Magnetic moments of Gd2Zn2O5 (C2/c)

The starting structure is that of Be2La2O5 (C2/c), with La replaced by Gd, and Be replaced by Zn.

Method
VASP relaxed the atoms and the lattice in PBE+U, with PBE PAW potentials (O, Zn, Gd), a 520 eV cutoff, Gaussian smearing of 0.05 eV, U = 6 eV on Gd f and 4×4×3 k-points along the computed cell's own vectors. The spins are collinear and spin–orbit coupling is left out, so no moment has an orbital part. An atom's moment is the part within a sphere round it, so the atoms' moments needn't add up to the cell's. In a test, a search of spin orders like the one below ended with antiparallel spins for three in four known antiferromagnets, and with parallel ones for seven in eight ferromagnets.

Computing times, on virtual CPUs of a shared server
Method | k-points | Work | Runs | Total CPU time
PBE+U (VASP) | 4×4×3 | 1 cell of 18 atoms, relaxed | 4 | 6.1 h
A total includes any relaxation, mostly from another method's geometry, and further runs for band edges, spin states, other properties or references, whose cells and meshes can differ.

A machine-learned potential finds that the relaxed structure, once disturbed, distorts and gains about 38 meV per atom or more. The atoms moved far, or the cell changed much in shape, as it relaxed. So its bonds may not be those of the starting structure. The PBE+U formation energy is against the pure elements, each relaxed by the same method. It includes the fitted corrections of Wang et al. (2021) that the Materials Project uses: −0.687 eV for each O. In a test on known compounds, such values lay typically 0.05 eV per atom from measured enthalpies, and over 0.18 in one case of ten. It doesn't show whether the crystal is stable against other compounds.

Structure
The crystal is monoclinic, C2/c (No. 15), with a = 9.000 Å, b = 7.426 Å, c = 7.633 Å, β = 100.6°. These and the sites are of the conventional cell, and the computed one has 18 atoms.

Element | Site | Position | Spin moment in PBE+U (μB)
O | 4e | 0, 0.1441, 1/4 | −0.02
O | 4b | 0, 1/2, 0 | −0.02
O | 8f | 0.1704, 0.1460, 0.6118 | −0.02
O | 4c | 1/4, 1/4, 0 | −0.02
Zn | 8f | 0.0283, 0.2368, 0.0139 | 0.00
Gd | 8f | 0.2467, 0.0493, 0.3483 | 6.84

Results
Net spin moment of the 18-atom cell: PBE+U gives 28.00 μB
Formation energy: PBE+U gives −2.781 eV/atom
Volume: PBE+U gives 13.93 Å³ per atom

In PBE+U the state given has parallel spins, and a gap at the computed k-points. Its spins started with sizes of 7 μB on Gd. The crystal was first relaxed from a start with parallel spins, and two other patterns of signs were then tried at that geometry. The first state is the one given. The nearest other had antiparallel spins that cancel, and lay within 1 meV per atom of Gd of it, above or below. So small a difference leaves the true order open. The relaxation kept the symmetry of the atoms and their starting spins. Any distortions of under 0.02 Å were then averaged out.